Relaxed structures: Ti8O15

In Ti8O15, one O atom in 30 (site 14 of 15) was replaced by N or F. All runs used one cell of 46 atoms, in which the atoms and the lattice relaxed.

Ti8O15 (P-1), spin-polarized, relaxed in r2SCAN:
{"group": "P-1", "cell": {"a": 5.532, "b": 7.121, "c": 13.384, "alpha": 100.47, "beta": 96.31, "gamma": 108.46}, "sites": [["O", "2i", 0.0706, 0.346, 0.9771], ["O", "2i", 0.0855, 0.7357, 0.3937], ["O", "2i", 0.0899, 0.9493, 0.5797], ["O", "2i", 0.1226, 0.5207, 0.1881], ["O", "2i", 0.1487, 0.1456, 0.7884], ["O", "2i", 0.1913, 0.4444, 0.4762], ["O", "2i", 0.1992, 0.0693, 0.0784], ["O", "2i", 0.2185, 0.6756, 0.6779], ["O", "2i", 0.234, 0.2348, 0.2827], ["O", "2i", 0.2659, 0.8596, 0.8894], ["O", "2i", 0.3981, 0.9332, 0.2431], ["O", "2i", 0.4169, 0.5554, 0.846], ["O", "2i", 0.4264, 0.1435, 0.4511], ["O", "2i", 0.4622, 0.7227, 0.0541], ["O", "2i", 0.4903, 0.3523, 0.6598], ["Ti", "2i", 0.1384, 0.9695, 0.3207], ["Ti", "2i", 0.1415, 0.4657, 0.319], ["Ti", "2i", 0.1642, 0.1007, 0.9364], ["Ti", "2i", 0.1731, 0.6019, 0.9352], ["Ti", "2i", 0.2257, 0.2238, 0.5504], ["Ti", "2i", 0.2293, 0.7233, 0.5454], ["Ti", "2i", 0.4837, 0.1848, 0.1921], ["Ti", "2i", 0.4891, 0.6893, 0.1895]]}

Ti8O15 (P-1), spin-polarized, relaxed in PBEsol (doubtful):
{"group": "P-1", "cell": {"a": 5.504, "b": 7.11, "c": 13.315, "alpha": 100.35, "beta": 96.48, "gamma": 108.56}, "sites": [["O", "2i", 0.0724, 0.3459, 0.9769], ["O", "2i", 0.0855, 0.7383, 0.3924], ["O", "2i", 0.0897, 0.9511, 0.5806], ["O", "2i", 0.1211, 0.52, 0.1873], ["O", "2i", 0.1477, 0.1457, 0.7894], ["O", "2i", 0.1889, 0.4412, 0.4756], ["O", "2i", 0.1948, 0.0681, 0.0767], ["O", "2i", 0.2226, 0.674, 0.6791], ["O", "2i", 0.23, 0.2337, 0.2827], ["O", "2i", 0.2675, 0.8608, 0.8893], ["O", "2i", 0.3971, 0.9338, 0.2426], ["O", "2i", 0.4192, 0.5551, 0.8476], ["O", "2i", 0.4271, 0.1423, 0.4516], ["O", "2i", 0.4648, 0.7254, 0.0547], ["O", "2i", 0.487, 0.3517, 0.6599], ["Ti", "2i", 0.1433, 0.4703, 0.3214], ["Ti", "2i", 0.1447, 0.9732, 0.32], ["Ti", "2i", 0.1683, 0.1023, 0.936], ["Ti", "2i", 0.1693, 0.6025, 0.9351], ["Ti", "2i", 0.2228, 0.7218, 0.5444], ["Ti", "2i", 0.2234, 0.22, 0.5478], ["Ti", "2i", 0.488, 0.6877, 0.1911], ["Ti", "2i", 0.4895, 0.191, 0.1934]]}

Ti8O15 (P-1), spin-polarized, relaxed in HSE06:
{"group": "P-1", "cell": {"a": 5.542, "b": 7.109, "c": 13.345, "alpha": 100.63, "beta": 96.1, "gamma": 108.57}, "sites": [["O", "2i", 0.0667, 0.3452, 0.9767], ["O", "2i", 0.0768, 0.9414, 0.5793], ["O", "2i", 0.0901, 0.7397, 0.3928], ["O", "2i", 0.1248, 0.52, 0.1893], ["O", "2i", 0.1512, 0.1471, 0.7865], ["O", "2i", 0.1937, 0.4529, 0.4738], ["O", "2i", 0.2006, 0.0707, 0.0791], ["O", "2i", 0.2168, 0.677, 0.6784], ["O", "2i", 0.2331, 0.2311, 0.2824], ["O", "2i", 0.2708, 0.8621, 0.8891], ["O", "2i", 0.3911, 0.9334, 0.2428], ["O", "2i", 0.4192, 0.5588, 0.844], ["O", "2i", 0.4346, 0.1415, 0.4475], ["O", "2i", 0.4669, 0.7194, 0.0568], ["O", "2i", 0.4984, 0.355, 0.6617], ["Ti", "2i", 0.1319, 0.9628, 0.3211], ["Ti", "2i", 0.1493, 0.4616, 0.3196], ["Ti", "2i", 0.1609, 0.0997, 0.9376], ["Ti", "2i", 0.1728, 0.5991, 0.936], ["Ti", "2i", 0.2264, 0.2251, 0.5501], ["Ti", "2i", 0.2319, 0.7249, 0.5471], ["Ti", "2i", 0.4833, 0.6847, 0.1897], ["Ti", "2i", 0.4883, 0.1835, 0.1912]]}

N substituting for O (site 14 of 15) in Ti8O15 (P-1), 1 in 30, spin-polarized, relaxed in r2SCAN:
46
Lattice="5.5313 0.0027 0.0016 -2.252 6.7498 -0.0051 -1.4768 -3.0689 12.9494" pbc="T T T"
O 3.629 4.343 0.294
O 0.845 4.717 0.691
Ti 3.59 2.49 0.824
Ti 2.497 5.878 0.842
O 0.814 0.23 0.996
O 3.572 0.609 1.409
O 1.983 2.54 1.954
O -0.782 2.936 2.42
Ti 0.86 4.05 2.45
Ti 2.031 0.7 2.563
O 2.455 5.121 2.743
O -0.295 5.544 3.12
O 0.332 0.701 3.64
N 3.087 1.215 4.149
Ti -0.793 2.139 4.127
Ti -1.883 5.573 4.134
O 0.872 3.357 4.395
O -1.768 3.787 5.101
O 4.3 -0.974 5.459
O 1.346 -0.413 5.833
Ti 2.973 0.492 5.831
Ti 1.853 3.839 5.823
O -0.654 1.535 6.161
O 2.456 2.157 6.806
Ti -0.06 -0.182 7.114
Ti -1.176 3.212 7.07
O 0.44 4.096 7.104
O -2.488 4.642 7.519
O 3.604 -0.084 7.899
O 0.954 0.348 8.538
Ti 3.701 -1.878 8.812
Ti 2.556 1.504 8.816
O -1.303 2.49 8.784
O 1.466 2.965 9.29
O 2.077 -1.871 9.807
O -0.661 -1.443 10.217
Ti 0.928 -0.39 10.484
O 2.573 0.749 10.517
Ti -0.158 3.014 10.464
O -0.192 1.15 10.951
O -1.766 3.078 11.513
O 0.994 3.454 11.937
Ti -1.78 1.202 12.117
Ti -0.692 -2.207 12.161
O 0.951 -1.033 12.236
O -1.83 -0.66 12.64

N substituting for O (site 14 of 15) in Ti8O15 (P-1), 1 in 30, spin-polarized, relaxed in PBEsol (doubtful):
46
Lattice="5.5081 -0.0047 -0.0024 -2.2515 6.7356 0.0029 -1.476 -3.0469 12.896" pbc="T T T"
O 3.605 4.33 0.299
O 0.847 4.718 0.7
Ti 3.576 2.476 0.826
Ti 2.467 5.863 0.838
O 0.783 0.223 0.968
O 3.552 0.598 1.405
O 1.961 2.532 1.931
O -0.785 2.931 2.412
Ti 0.838 4.021 2.452
Ti 2.033 0.711 2.583
O 2.439 5.112 2.711
O -0.304 5.534 3.108
O 0.315 0.699 3.629
N 3.052 1.236 4.138
Ti -0.79 2.152 4.142
Ti -1.881 5.572 4.118
O 0.875 3.355 4.372
O -1.759 3.794 5.08
O 4.281 -0.97 5.424
O 1.34 -0.414 5.813
Ti 2.972 0.487 5.824
Ti 1.848 3.842 5.819
O -0.657 1.526 6.136
O 2.441 2.16 6.79
Ti -1.195 3.209 7.034
Ti -0.068 -0.185 7.067
O 0.425 4.096 7.076
O -2.496 4.641 7.498
O 3.579 -0.094 7.868
O 0.934 0.351 8.504
Ti 3.664 -1.886 8.772
Ti 2.541 1.498 8.76
O -1.288 2.482 8.764
O 1.463 2.969 9.258
O 2.066 -1.864 9.768
O -0.671 -1.431 10.181
Ti 0.921 -0.364 10.418
Ti -0.183 2.995 10.413
O 2.557 0.754 10.482
O -0.195 1.155 10.922
O -1.768 3.09 11.47
O 0.984 3.455 11.909
Ti -0.675 -2.168 12.101
Ti -1.801 1.213 12.067
O 0.934 -1.029 12.177
O -1.824 -0.643 12.591

F substituting for O (site 14 of 15) in Ti8O15 (P-1), 1 in 30, spin-polarized, relaxed in r2SCAN:
46
Lattice="5.5451 0.0064 0.0141 -2.2531 6.7592 -0.0005 -1.4531 -3.0562 12.9784" pbc="T T T"
O 3.614 4.338 0.289
O 0.847 4.715 0.684
Ti 2.41 5.792 0.838
O 0.783 0.2 0.948
Ti 3.626 2.491 0.89
O 3.561 0.598 1.429
O 1.985 2.506 2.019
Ti 1.881 0.606 2.35
O -0.827 2.95 2.42
Ti 0.859 4.028 2.525
O 2.509 5.161 2.719
O -0.241 5.594 3.146
O 0.373 0.741 3.651
F 3.125 1.226 4.177
Ti -0.602 2.253 4.175
Ti -1.901 5.575 4.152
O 0.923 3.358 4.448
O -1.73 3.761 5.101
O 4.347 -0.896 5.461
O 1.393 -0.401 5.855
Ti 1.954 3.928 5.879
Ti 2.998 0.456 6.057
O -0.633 1.56 6.184
O 2.496 2.207 6.847
Ti -0.023 -0.158 7.144
Ti -1.123 3.225 7.115
O 0.469 4.131 7.147
O -2.459 4.664 7.523
O 3.62 -0.071 7.903
O 0.972 0.37 8.571
Ti 2.565 1.535 8.798
O -1.277 2.5 8.814
Ti 3.722 -1.893 8.852
O 1.494 2.997 9.34
O 2.103 -1.854 9.844
O -0.64 -1.424 10.251
O 2.599 0.765 10.544
Ti -0.152 3.028 10.497
Ti 1.007 -0.34 10.559
O -0.176 1.17 10.984
O -1.765 3.094 11.542
O 1.008 3.471 11.994
Ti -0.703 -2.167 12.078
Ti -1.781 1.217 12.127
O 0.919 -1.028 12.276
O -1.84 -0.663 12.669

F substituting for O (site 14 of 15) in Ti8O15 (P-1), 1 in 30, spin-polarized, relaxed in PBEsol (doubtful):
46
Lattice="5.5132 -0.0039 0.0025 -2.2526 6.7481 0.01 -1.4662 -3.0355 12.9145" pbc="T T T"
O 3.586 4.33 0.298
O 0.823 4.716 0.695
Ti 2.415 5.811 0.822
Ti 3.593 2.475 0.872
O 0.789 0.213 0.953
O 3.549 0.592 1.433
O 1.973 2.521 2.003
Ti 1.88 0.642 2.359
O -0.789 2.939 2.428
Ti 0.879 4.069 2.481
O 2.479 5.142 2.729
O -0.246 5.586 3.14
O 0.35 0.739 3.657
Ti -1.857 5.607 4.144
F 3.087 1.229 4.158
Ti -0.618 2.287 4.177
O 0.915 3.345 4.413
O -1.744 3.777 5.065
O 4.314 -0.913 5.415
O 1.402 -0.412 5.829
Ti 1.903 3.939 5.882
Ti 3.014 0.467 6.051
O -0.641 1.536 6.147
O 2.461 2.195 6.786
Ti -1.186 3.217 7.042
Ti -0.036 -0.177 7.07
O 0.43 4.129 7.097
O -2.487 4.661 7.505
O 3.569 -0.09 7.866
O 0.922 0.371 8.532
Ti 3.649 -1.909 8.797
Ti 2.525 1.517 8.758
O -1.284 2.476 8.778
O 1.46 2.993 9.274
O 2.058 -1.856 9.784
O -0.671 -1.411 10.191
Ti -0.218 2.999 10.423
Ti 0.95 -0.341 10.48
O 2.559 0.769 10.504
O -0.197 1.167 10.953
O -1.792 3.098 11.487
O 0.962 3.474 11.918
Ti -0.719 -2.153 12.022
Ti -1.817 1.214 12.072
O 0.915 -1.026 12.215
O -1.84 -0.65 12.615
